InAgO (C2/c)

This crystal was derived from InCuO (C2/c; itself made from Cu2O by substitution) by replacing Cu by Ag.

Structure relaxed by PBEsol in the program VASP. Also run on that structure: r2SCAN (VASP). Relaxed separately: the machine-learned potential SevenNet-0.

Computing times, on virtual CPUs of a shared server
Method | k-points | One run
PBEsol (VASP) | 7×7×3 | 2.1 min on 4 CPUs
r2SCAN (VASP) | 7×7×3 | 5 min on 16 CPUs
SevenNet-0 | n/a | under 1 s on 1 CPU
One run is the wall time to compute the 12-atom cell from scratch, at fixed geometry with those k-points, plus any analysis of its bands, orbitals and charges, which differs between methods.

An atom moved by 0.9 Å as the cell relaxed, so its bonds may not be those that it was built with. The cell's proportions changed by 47% as it relaxed. A machine-learned potential finds that this structure, once disturbed, distorts and gains at least 188 meV per atom. The density of states is a broadened average over interpolated bands, and can be 20% or more from the value at the Fermi level itself.

Property | PBEsol | SevenNet-0 | r2SCAN
Formation energy (eV/atom) | −0.331 | −0.437 | n/a
Volume per atom (Å³) | 18.94 | 20.16 | n/a
Density of states within 0.4 eV of E_F (states/eV per atom) | 0.26 | n/a | 0.22
Highest phonon at Γ (cm⁻¹) | n/a | 422 | n/a

It has no band gap in PBEsol.

At 0 K, local-orbital PBEsol in the program SIESTA finds a vibration that is very soft or unstable.

Monoclinic, C2/c (No. 15), with a = 6.244 Å, b = 7.827 Å, c = 9.305 Å, β = 91.8°
O 8f (0.240, 0.011, 0.388)
Ag 4d (1/4, 3/4, 0), 4e (0, 0.524, 1/4)
In 4e (0, 0.140, 1/4), 4c (1/4, 1/4, 0)